Relaxed structures: Ti4TaAl5

In Ti4TaAl5, one Al atom in 20 (site 2 of 3) was replaced by Ga, In or Pb. All runs used one cell of 40 atoms, in which the atoms and the lattice relaxed.

Ga substituting for Al (site 2 of 3) in Ti4TaAl5 (P4/mmm), 1 in 20, relaxed in r2SCAN:
{"group": "I4mm", "cell": {"a": 5.625, "c": 40.757}, "sites": [["Al", "2a", 0, 0, 0.0993], ["Al", "2a", 0, 0, 0.199], ["Al", "2a", 0, 0, 0.4006], ["Al", "2a", 0, 0, 0.4999], ["Al", "2a", 0, 0, 0.5993], ["Al", "2a", 0, 0, 0.6989], ["Al", "2a", 0, 0, 0.8013], ["Al", "2a", 0, 0, 0.9006], ["Al", "2a", 0, 0, 0.9999], ["Al", "4b", 0, 0.5, 0.0993], ["Al", "4b", 0, 0.5, 0.199], ["Al", "4b", 0, 0.5, 0.3012], ["Al", "4b", 0, 0.5, 0.4006], ["Al", "4b", 0, 0.5, 0.4999], ["Ga", "2a", 0, 0, 0.3015], ["Ta", "8c", 0.2498, 0.2498, 0.7502], ["Ti", "8c", 0.2499, 0.2499, 0.3512], ["Ti", "8c", 0.25, 0.25, 0.9503], ["Ti", "8c", 0.25, 0.25, 0.0496], ["Ti", "8c", 0.25, 0.25, 0.1487]]}

Ga substituting for Al (site 2 of 3) in Ti4TaAl5 (P4/mmm), 1 in 20, relaxed in PBEsol:
{"group": "I4mm", "cell": {"a": 5.592, "c": 40.553}, "sites": [["Al", "2a", 0, 0, 0.0992], ["Al", "2a", 0, 0, 0.1989], ["Al", "2a", 0, 0, 0.4007], ["Al", "2a", 0, 0, 0.4999], ["Al", "2a", 0, 0, 0.5992], ["Al", "2a", 0, 0, 0.6988], ["Al", "2a", 0, 0, 0.8015], ["Al", "2a", 0, 0, 0.9006], ["Al", "2a", 0, 0, 0.9999], ["Al", "4b", 0, 0.5, 0.0992], ["Al", "4b", 0, 0.5, 0.1989], ["Al", "4b", 0, 0.5, 0.3014], ["Al", "4b", 0, 0.5, 0.4007], ["Al", "4b", 0, 0.5, 0.4999], ["Ga", "2a", 0, 0, 0.3017], ["Ta", "8c", 0.2498, 0.2498, 0.7502], ["Ti", "8c", 0.2498, 0.2498, 0.3514], ["Ti", "8c", 0.2499, 0.2499, 0.9502], ["Ti", "8c", 0.25, 0.25, 0.0497], ["Ti", "8c", 0.25, 0.25, 0.1484]]}

In substituting for Al (site 2 of 3) in Ti4TaAl5 (P4/mmm), 1 in 20, relaxed in r2SCAN:
{"group": "I4mm", "cell": {"a": 5.643, "c": 40.929}, "sites": [["Al", "2a", 0, 0, 0.0002], ["Al", "2a", 0, 0, 0.0989], ["Al", "2a", 0, 0, 0.1982], ["Al", "2a", 0, 0, 0.4015], ["Al", "2a", 0, 0, 0.5002], ["Al", "2a", 0, 0, 0.5989], ["Al", "2a", 0, 0, 0.6977], ["Al", "2a", 0, 0, 0.801], ["Al", "2a", 0, 0, 0.9019], ["Al", "4b", 0, 0.5, 0.0002], ["Al", "4b", 0, 0.5, 0.0989], ["Al", "4b", 0, 0.5, 0.198], ["Al", "4b", 0, 0.5, 0.301], ["Al", "4b", 0, 0.5, 0.4017], ["In", "2a", 0, 0, 0.3021], ["Ta", "8c", 0.2479, 0.2479, 0.7486], ["Ti", "8c", 0.2467, 0.2467, 0.8531], ["Ti", "8c", 0.2499, 0.2499, 0.4508], ["Ti", "8c", 0.2499, 0.2499, 0.1481], ["Ti", "8c", 0.25, 0.25, 0.5494]]}

In substituting for Al (site 2 of 3) in Ti4TaAl5 (P4/mmm), 1 in 20, relaxed in PBEsol:
{"group": "I4mm", "cell": {"a": 5.611, "c": 40.695}, "sites": [["Al", "2a", 0, 0, 0.0002], ["Al", "2a", 0, 0, 0.0988], ["Al", "2a", 0, 0, 0.1981], ["Al", "2a", 0, 0, 0.4015], ["Al", "2a", 0, 0, 0.5002], ["Al", "2a", 0, 0, 0.5988], ["Al", "2a", 0, 0, 0.6976], ["Al", "2a", 0, 0, 0.8012], ["Al", "2a", 0, 0, 0.902], ["Al", "4b", 0, 0.5, 0.0002], ["Al", "4b", 0, 0.5, 0.0988], ["Al", "4b", 0, 0.5, 0.1979], ["Al", "4b", 0, 0.5, 0.3012], ["Al", "4b", 0, 0.5, 0.4017], ["In", "2a", 0, 0, 0.3023], ["Ta", "8c", 0.248, 0.248, 0.7487], ["Ti", "8c", 0.2465, 0.2465, 0.8532], ["Ti", "8c", 0.2498, 0.2498, 0.4507], ["Ti", "8c", 0.2499, 0.2499, 0.1477], ["Ti", "8c", 0.25, 0.25, 0.0496]]}

Pb substituting for Al (site 2 of 3) in Ti4TaAl5 (P4/mmm), 1 in 20, relaxed in r2SCAN:
{"group": "I4mm", "cell": {"a": 5.654, "c": 40.943}, "sites": [["Al", "2a", 0, 0, 0.0002], ["Al", "2a", 0, 0, 0.0987], ["Al", "2a", 0, 0, 0.198], ["Al", "2a", 0, 0, 0.4017], ["Al", "2a", 0, 0, 0.5002], ["Al", "2a", 0, 0, 0.5987], ["Al", "2a", 0, 0, 0.6973], ["Al", "2a", 0, 0, 0.8011], ["Al", "2a", 0, 0, 0.9024], ["Al", "4b", 0, 0.5, 0.0002], ["Al", "4b", 0, 0.5, 0.0987], ["Al", "4b", 0, 0.5, 0.1978], ["Al", "4b", 0, 0.5, 0.3009], ["Al", "4b", 0, 0.5, 0.402], ["Pb", "2a", 0, 0, 0.3026], ["Ta", "8c", 0.2469, 0.2469, 0.7483], ["Ti", "8c", 0.2451, 0.2451, 0.8536], ["Ti", "8c", 0.2497, 0.2497, 0.4509], ["Ti", "8c", 0.2499, 0.2499, 0.1477], ["Ti", "8c", 0.25, 0.25, 0.5495]]}

Pb substituting for Al (site 2 of 3) in Ti4TaAl5 (P4/mmm), 1 in 20, relaxed in PBEsol:
{"group": "I4mm", "cell": {"a": 5.624, "c": 40.699}, "sites": [["Al", "2a", 0, 0, 0.0002], ["Al", "2a", 0, 0, 0.0986], ["Al", "2a", 0, 0, 0.1978], ["Al", "2a", 0, 0, 0.4017], ["Al", "2a", 0, 0, 0.5002], ["Al", "2a", 0, 0, 0.5986], ["Al", "2a", 0, 0, 0.6971], ["Al", "2a", 0, 0, 0.8013], ["Al", "2a", 0, 0, 0.9025], ["Al", "4b", 0, 0.5, 0.0002], ["Al", "4b", 0, 0.5, 0.0986], ["Al", "4b", 0, 0.5, 0.1976], ["Al", "4b", 0, 0.5, 0.3012], ["Al", "4b", 0, 0.5, 0.402], ["Pb", "2a", 0, 0, 0.3028], ["Ta", "8c", 0.2468, 0.2468, 0.7484], ["Ti", "8c", 0.2446, 0.2446, 0.8538], ["Ti", "8c", 0.2497, 0.2497, 0.4508], ["Ti", "8c", 0.2499, 0.2499, 0.1474], ["Ti", "8c", 0.25, 0.25, 0.5496]]}
